Crystal record: Y3Te2S2 (C2/m)

Y3Te2S2 was derived from Bi3Te2S2 (C2/m) by replacing Bi by Y.

How was it computed?
VASP relaxed the cell in PBEsol, with PBE PAW potentials (S, Y_sv, Te), a 450 eV cutoff, Gaussian smearing of 0.1 eV. A copy was also relaxed with the machine-learned potential PET-MAD-S 1.6 and r2SCAN (VASP).

Computing times, on virtual CPUs of a shared Intel Xeon server
Method | k-points | One run
PBEsol (VASP) | 8×5×8 | 3.2 min on 2 CPUs
OFR2 (VASP) | 8×5×8 | 3.2 min on 6 CPUs
r2SCAN (VASP) | 8×5×8 | 3.1 min on 6 CPUs
PET-MAD-S 1.6 | n/a | under 1 s on 1 CPU
One run is the wall time to compute the 7-atom cell from scratch, at fixed geometry with those k-points, plus any analysis of its bands, orbitals and charges, which differs between methods.

The formation energy's elemental references include the S8 molecule. The density of states is a broadened average over interpolated bands, and can be 20% or more from the value at the Fermi level itself.

Where are the atoms?
{"space_group": "C2/m (No. 12)", "abc_angstrom": [14.723, 4.133, 6.988], "angles": [90, 109.47, 90], "sites": [["S", "4i", 0.1441, 0, 0.8435], ["Te", "4i", 0.615, 0, 0.312], ["Y", "2a", 0, 0, 0], ["Y", "4i", 0.2597, 0, 0.2377]]}

What does the calculation predict?
Property | Method and value
Formation energy (eV/atom) | PBEsol gives −1.751, PET-MAD-S 1.6 gives −2.030, r2SCAN gives −2.010
Volume per atom (Å³) | PBEsol gives 28.63, PET-MAD-S 1.6 gives 30.15, r2SCAN gives 29.92
Bulk modulus (GPa) | PET-MAD-S 1.6 gives 45
Density of states at E_F (states/eV per atom) | PBEsol gives 0.38, r2SCAN gives 0.37

It has no band gap in PBEsol, and the states at the Fermi level are mainly Y d.

What is known of its stability?
At 0 K, PET-MAD-S 1.6 finds no imaginary vibration in a supercell of 14 atoms.